Relaxed structures: PdNiGeSi

Biaxial strain was applied to PdNiGeSi in the (001) plane. Positive strain is tensile. Indices refer to the conventional cell of the ordered crystal (Pmn21). The atoms and the rest of the lattice relaxed, so that the only stress is the imposed one.

PdNiGeSi (Pmn21), -1% biaxial strain in the (001) plane, relaxed in PBEsol (GPAW):
{"group": "Pmn2_1", "cell": {"a": 3.386, "b": 5.443, "c": 5.991}, "sites": [["Ge", "2a", 0, 0.9219, 0.4176], ["Ni", "2a", 0, 0.2641, 0.6899], ["Pd", "2a", 0, 0.7495, 0.813], ["Si", "2a", 0, 0.4393, 0.0795]]}

PdNiGeSi (Pmn21), -2% biaxial strain in the (001) plane, relaxed in PBEsol (GPAW):
{"group": "Pmn2_1", "cell": {"a": 3.352, "b": 5.388, "c": 6.06}, "sites": [["Ge", "2a", 0, 0.9203, 0.4199], ["Ni", "2a", 0, 0.2632, 0.6892], ["Pd", "2a", 0, 0.7497, 0.8122], ["Si", "2a", 0, 0.4408, 0.0787]]}

PdNiGeSi (Pmn21), -3% biaxial strain in the (001) plane, relaxed in PBEsol (GPAW):
{"group": "Pmn2_1", "cell": {"a": 3.317, "b": 5.333, "c": 6.136}, "sites": [["Ge", "2a", 0, 0.9189, 0.4222], ["Ni", "2a", 0, 0.2619, 0.6887], ["Pd", "2a", 0, 0.7497, 0.8112], ["Si", "2a", 0, 0.4426, 0.0779]]}

PdNiGeSi (Pmn21), -3% biaxial strain in the (001) plane, other dimensions held, relaxed in PBEsol (GPAW):
{"group": "Pmn2_1", "cell": {"a": 3.317, "b": 5.333, "c": 5.927}, "sites": [["Ge", "2a", 0, 0.9182, 0.4185], ["Ni", "2a", 0, 0.2651, 0.688], ["Pd", "2a", 0, 0.7521, 0.8149], ["Si", "2a", 0, 0.4372, 0.0786]]}
